Computed properties of Sn5CGe4 (Imm2)

Sn5CGe4 was built from Si5CGe4 (Imm2; itself made from SiGe by substitution) by replacing Si by Sn.

Method
The geometry is from PBEsol (420 eV cutoff) under symmetry constraints. Values from the machine-learned potential PET-OMat-S follow a separate relaxation.

Computing times, on virtual CPUs of a shared Intel Xeon (Granite Rapids) server
Method | k-points | One run
PBEsol | 8×8×8 | 5.9 min on 2 CPUs
r2SCAN | 8×8×8 | 4.4 min on 2 CPUs
PET-OMat-S | n/a | under 1 s on 1 CPU
One run is the wall time to compute the 10-atom cell from scratch, at fixed geometry with those k-points, plus any analysis of its bands, orbitals and charges, which differs between methods.

The density of states is a broadened average over interpolated bands, and can be 20% or more from the value at the Fermi level itself. The formation energy's elemental references include diamond-cubic C.

Properties
Property | PBEsol | PET-OMat-S
Formation energy (eV/atom) | 0.266 | 0.263
Volume per atom (Å³) | 25.56 | 26.80
Bulk modulus (GPa) | n/a | 52
Density of states within 0.4 eV of E_F (states/eV per atom) | 0.11 | n/a

It has no band gap in PBEsol, and the states at the Fermi level are mainly Sn p and Ge p. The tight-binding model GFN1-xTB has no result, as it relaxes the crystal to another structure.

Stability
At 0 K, PET-OMat-S finds no imaginary vibration in a supercell of 80 atoms. In PBEsol it is unstable against its elements.

Structure
The crystal is orthorhombic (Imm2). Its primitive cell in extended XYZ format, in Å:
10
Lattice="0 -4.1525 0 0 0 5.8806 -10.4676 2.0762 2.9403" pbc="T T T"
C 0 -2.076 1.514
Sn -4.205 0 5.753
Sn -6.263 -2.076 2.813
Sn -8.703 0 5.784
Sn 0 0 0.389
Sn -1.764 -2.076 2.844
Ge -4.021 -2.076 1.448
Ge -6.447 0 4.388
Ge -8.538 -2.076 7.381
Ge -1.929 0 4.44